Sc3BiSbTe (C2)

This crystal was modelled from Sc3Sb2Te (Immm) by rearranging the Sb and Te atoms into a pattern of space group C2/c, then replacing 50% of the Sb by Bi in an ordered pattern.

How was it computed?
We optimised the atoms and lattice with plane-wave r2SCAN in VASP, keeping the symmetry. For comparison we relaxed it with PBEsol (VASP) and the machine-learned potential MACE-MPA-0.

Computing times, on virtual CPUs of a shared Intel Xeon server
Method | k-points | One run
r2SCAN (VASP) | 5×4×5 | not given
r2SCAN (GPAW) | 5×4×5 | 58 min on 8 CPUs
PBEsol (VASP) | 5×4×5 | not given
MACE-MPA-0 | n/a | under 1 s on 1 CPU
One run is the wall time to compute the 12-atom cell from scratch, at fixed geometry with those k-points, plus any analysis of its bands, orbitals and charges, which differs between methods.

The density of states is a broadened average over interpolated bands, and can be 20% or more from the value at the Fermi level itself.

What does the calculation predict?
Property | r2SCAN | PBEsol | MACE-MPA-0
Formation energy (eV/atom) | −1.119 | −0.984 | −0.939
Volume per atom (Å³) | 26.11 | 25.06 | 26.21
Bulk modulus (GPa) | n/a | n/a | 61
Density of states within 0.4 eV of E_F (states/eV per atom) | 0.47 | 0.45 | n/a

It has no band gap in r2SCAN, and the states at the Fermi level are mainly Sc d.

What is known of its stability?
At 0 K, MACE-MPA-0 finds no imaginary vibration at the zone centre.

Where are the atoms?
Monoclinic, C2 (No. 5), with a = 7.268 Å, b = 12.595 Å, c = 7.261 Å, β = 109.5°
Sc 4c (0.253, 0.2509, 0.250), 4c (0.238, 0.5797, 0.248), 4c (0.241, 0.4193, 0.748)
Bi 2b (0, 0.9179, 1/2), 2a (0, 0.7526, 0)
Sb 2a (0, 0.4140, 0), 2b (0, 0.5852, 1/2)
Te 2a (0, 0.0832, 0), 2b (0, 0.2473, 1/2)